Relaxed structures: K2Ca2PAs

One point defect at a time was put into K2Ca2PAs: Ca vacancy; H interstitial. The perfect cell has 24 atoms. Its lattice was held, and the atoms relaxed.

A neutral Ca vacancy in K2Ca2PAs (P4mm), 24-atom cell, spin-polarized, relaxed in r2SCAN:
{"group": "Imm2", "cell": {"a": 10.115, "b": 10.115, "c": 15.149}, "sites": [["As", "4d", 0, 0.2374, 0.2863], ["As", "4d", 0, 0.2478, 0.7876], ["Ca", "2a", 0, 0, 0.1696], ["Ca", "2a", 0, 0, 0.6898], ["Ca", "2b", 0, 0.5, 0.6922], ["Ca", "8e", 0.2475, 0.2567, 0.185], ["K", "4c", 0.2353, 0, 0.3686], ["K", "4c", 0.2432, 0, 0.8819], ["K", "4d", 0, 0.2568, 0.5041], ["K", "4d", 0, 0.3004, 0.0057], ["P", "4c", 0.2336, 0, 0.5839], ["P", "4c", 0.243, 0.5, 0.5972]]}

A neutral Ca vacancy in K2Ca2PAs (P4mm), 24-atom cell, spin-polarized, relaxed in PBEsol:
{"group": "Imm2", "cell": {"a": 10.036, "b": 10.036, "c": 14.997}, "sites": [["As", "4d", 0, 0.253, 0.7883], ["As", "4d", 0, 0.2633, 0.2856], ["Ca", "2a", 0, 0, 0.6932], ["Ca", "2b", 0, 0.5, 0.1692], ["Ca", "2b", 0, 0.5, 0.6888], ["Ca", "8e", 0.2473, 0.2423, 0.1848], ["K", "4c", 0.233, 0.5, 0.3683], ["K", "4c", 0.2405, 0.5, 0.8829], ["K", "4d", 0, 0.1967, 0.0062], ["K", "4d", 0, 0.2442, 0.5036], ["P", "4c", 0.2333, 0.5, 0.5833], ["P", "4c", 0.2421, 0, 0.5977]]}

A neutral H interstitial in K2Ca2PAs (P4mm), 24-atom cell, spin-polarized, relaxed in r2SCAN:
25
Lattice="0 -10.1155 0 -10.1155 0 0 5.0577 5.0577 -7.5746" pbc="T T T"
K -4.731 -5.058 -7.506
K -0.327 -5.058 -7.506
K 0.372 0 -7.475
K 4.686 0 -7.475
K 2.529 -3.018 -5.813
K 2.529 3.018 -5.813
K -2.529 -2.175 -5.664
K -2.529 2.175 -5.664
As -5.138 -5.058 -4.256
As 0.081 -5.058 -4.256
As -4.958 0 -4.211
As -0.1 0 -4.211
Ca -2.529 -5.058 -2.996
Ca -7.587 0 -2.93
Ca -5.087 -7.58 -2.781
Ca 0.029 -7.58 -2.781
Ca -5.087 -2.536 -2.781
Ca 0.029 -2.536 -2.781
Ca -7.587 -5.058 -2.579
Ca -2.529 0 -2.456
P -7.587 -7.657 -1.362
P -2.529 -7.417 -1.428
P -2.529 -2.699 -1.428
P -7.587 -2.458 -1.362
H -2.529 0 -0.143

A neutral H interstitial in K2Ca2PAs (P4mm), 24-atom cell, spin-polarized, relaxed in PBEsol:
25
Lattice="0 -10.0361 0 -10.0361 0 0 5.018 5.018 -7.4987" pbc="T T T"
K -4.679 -5.018 -7.432
K -0.339 -5.018 -7.432
K 0.396 0 -7.399
K 4.622 0 -7.399
K 2.509 -3.005 -5.753
K 2.509 3.005 -5.753
K -2.509 -2.141 -5.613
K -2.509 2.141 -5.613
As -5.107 -5.018 -4.215
As 0.089 -5.018 -4.215
As -4.911 0 -4.177
As -0.107 0 -4.177
Ca -2.509 -5.018 -2.972
Ca -7.527 0 -2.914
Ca -5.046 -7.522 -2.751
Ca 0.028 -7.522 -2.751
Ca -5.046 -2.514 -2.751
Ca 0.028 -2.514 -2.751
Ca -7.527 -5.018 -2.532
Ca -2.509 0 -2.425
P -2.509 -7.361 -1.412
P -2.509 -2.675 -1.412
P -7.527 -7.608 -1.349
P -7.527 -2.428 -1.349
H -2.509 0 -0.134
